Relaxed structures: NpI3

Films of NpI3 with (0001) faces were cut to different thicknesses. Each has the bulk's composition, and bare surfaces. The in-plane lattice was held at the bulk's, and all atoms relaxed.

The (0001) surface of NpI3 (P63/m), 6.8 Å film, spin-polarized, not the ground state, relaxed in PBEsol:
12
Lattice="8.5477 0 0 -4.2739 7.4025 0 0 0 17.5302" pbc="T T F"
I 5.205 0.385 6.228
I 2.005 2.703 6.228
I 5.612 4.315 6.228
Np 0 4.935 6.946
Np 4.274 2.468 8.765
I -0.941 2.557 8.765
I 2.53 5.309 8.765
I -1.589 6.939 8.765
Np 0 4.935 10.584
I 5.205 0.385 11.302
I 2.005 2.703 11.302
I 5.612 4.315 11.302

The (0001) surface of NpI3 (P63/m), 6.8 Å film, spin-polarized, not the ground state, relaxed in r2SCAN:
12
Lattice="8.8783 0 0 -4.4392 7.6888 0 0 0 17.5302" pbc="T T F"
I 5.408 0.387 6.155
I 2.071 2.812 6.155
I 5.839 4.489 6.155
Np 0 5.126 6.763
Np 4.439 2.563 8.765
I -0.952 2.759 8.765
I 2.526 5.485 8.765
I -1.573 7.134 8.765
Np 0 5.126 10.767
I 5.408 0.387 11.375
I 2.071 2.812 11.375
I 5.839 4.489 11.375

The (0001) surface of NpI3 (P63/m), 9.1 Å film, spin-polarized, not the ground state, relaxed in PBEsol:
16
Lattice="8.5477 0 0 -4.2739 7.4025 0 0 0 19.7952" pbc="T T F"
I 1.679 2.912 4.239
I -2.591 4.493 4.239
I 0.912 7.4 4.239
Np 4.274 2.468 5.928
Np 0 4.935 5.929
I -1.683 2.918 7.622
I 2.589 4.486 7.622
I -0.906 7.401 7.622
I 5.18 0.001 12.173
I 1.685 2.916 12.173
I 5.957 4.485 12.173
Np 4.274 2.468 13.866
Np 0 4.935 13.868
I 3.361 0.002 15.557
I 6.865 2.91 15.557
I 2.595 4.49 15.557

The (0001) surface of NpI3 (P63/m), 9.1 Å film, spin-polarized, not the ground state, relaxed in r2SCAN:
16
Lattice="8.8783 0 0 -4.4392 7.6888 0 0 0 19.7952" pbc="T T F"
I 5.387 0.001 4.281
I 1.746 3.023 4.281
I -2.694 4.665 4.281
Np 4.439 2.563 5.978
Np 0 5.126 5.978
I 3.488 0.001 7.675
I 7.133 3.021 7.675
I 2.696 4.667 7.675
I 1.743 3.022 12.12
I -2.694 4.668 12.12
I 0.951 7.688 12.12
Np 4.439 2.563 13.817
Np 0 5.126 13.818
I 3.491 -0.001 15.514
I -1.745 3.024 15.514
I 2.693 4.666 15.514
